Relaxed structures: Ta5VPt2

In Ta5VPt2, every Pt atom was replaced by Pd, Ag or Au. Each began in the structure of Ta5VPt2, and the atoms and the lattice relaxed within its symmetry.

Ta5VPd2 (P-4m2), spin-polarized, relaxed in PBEsol (VASP):
{"group": "P-4m2", "cell": {"a": 5.109, "c": 5.025}, "sites": [["Pd", "2g", 0, 0.5, 0.2529], ["Ta", "1a", 0, 0, 0], ["Ta", "4k", 0.2503, 0.5, 0.748], ["V", "1d", 0, 0, 0.5]]}

Ta5VAg2 (P-4m2), spin-polarized, relaxed in PBEsol (VASP):
{"group": "P-4m2", "cell": {"a": 5.156, "c": 5.079}, "sites": [["Ag", "2g", 0, 0.5, 0.2578], ["Ta", "1a", 0, 0, 0], ["Ta", "4k", 0.2506, 0.5, 0.7513], ["V", "1d", 0, 0, 0.5]]}

Ta5VAu2 (P-4m2), spin-polarized, relaxed in PBEsol (VASP):
{"group": "P-4m2", "cell": {"a": 5.152, "c": 5.083}, "sites": [["Au", "2g", 0, 0.5, 0.2585], ["Ta", "1a", 0, 0, 0], ["Ta", "4k", 0.2502, 0.5, 0.7507], ["V", "1d", 0, 0, 0.5]]}
